Relaxed structures: Sr2AgGa

One point defect at a time was put into Sr2AgGa: Ga vacancy; Ag-on-Ga antisite. The perfect cell has 32 atoms. Its lattice was held, and the atoms relaxed.

Sr2AgGa (P4/mmm), relaxed in r2SCAN (VASP):
{"group": "P4/mmm", "cell": {"a": 3.842, "c": 8.01}, "sites": [["Ag", "1c", 0.5, 0.5, 0], ["Ga", "1d", 0.5, 0.5, 0.5], ["Sr", "2g", 0, 0, 0.2547]]}

A neutral Ga vacancy in Sr2AgGa (P4/mmm), 32-atom cell, relaxed in r2SCAN (VASP):
{"group": "I4/mmm", "cell": {"a": 10.868, "c": 16.02}, "sites": [["Ag", "4d", 0, 0.5, 0.25], ["Ag", "4e", 0, 0, 0.2495], ["Ag", "8f", 0.25, 0.25, 0.25], ["Ga", "2b", 0, 0, 0.5], ["Ga", "4c", 0, 0.5, 0], ["Ga", "8h", 0.2499, 0.2499, 0.5], ["Sr", "16n", 0, 0.2496, 0.3775], ["Sr", "16n", 0, 0.2534, 0.1225]]}

A neutral Ga vacancy in Sr2AgGa (P4/mmm), 32-atom cell, relaxed in PBEsol (VASP):
{"group": "I4/mmm", "cell": {"a": 10.828, "c": 15.44}, "sites": [["Ag", "4d", 0, 0.5, 0.25], ["Ag", "4e", 0, 0, 0.2517], ["Ag", "8f", 0.25, 0.25, 0.25], ["Ga", "2b", 0, 0, 0.5], ["Ga", "4c", 0, 0.5, 0], ["Ga", "8h", 0.2488, 0.2488, 0.5], ["Sr", "16n", 0, 0.2497, 0.376], ["Sr", "16n", 0, 0.2521, 0.1237]]}

A neutral Ag-on-Ga antisite in Sr2AgGa (P4/mmm), 32-atom cell, relaxed in r2SCAN (VASP):
{"group": "I4/mmm", "cell": {"a": 10.868, "c": 16.02}, "sites": [["Ag", "2a", 0, 0, 0], ["Ag", "4d", 0, 0.5, 0.25], ["Ag", "4e", 0, 0, 0.2495], ["Ag", "8f", 0.25, 0.25, 0.25], ["Ga", "2b", 0, 0, 0.5], ["Ga", "4c", 0, 0.5, 0], ["Ga", "8h", 0.2487, 0.2487, 0.5], ["Sr", "16n", 0, 0.2497, 0.3775], ["Sr", "16n", 0, 0.2521, 0.122]]}

A neutral Ag-on-Ga antisite in Sr2AgGa (P4/mmm), 32-atom cell, relaxed in PBEsol (VASP):
{"group": "I4/mmm", "cell": {"a": 10.828, "c": 15.44}, "sites": [["Ag", "2a", 0, 0, 0], ["Ag", "4d", 0, 0.5, 0.25], ["Ag", "4e", 0, 0, 0.2505], ["Ag", "8f", 0.25, 0.25, 0.25], ["Ga", "2b", 0, 0, 0.5], ["Ga", "4c", 0, 0.5, 0], ["Ga", "8h", 0.2481, 0.2481, 0.5], ["Sr", "16n", 0, 0.2495, 0.3759], ["Sr", "16n", 0, 0.251, 0.1232]]}
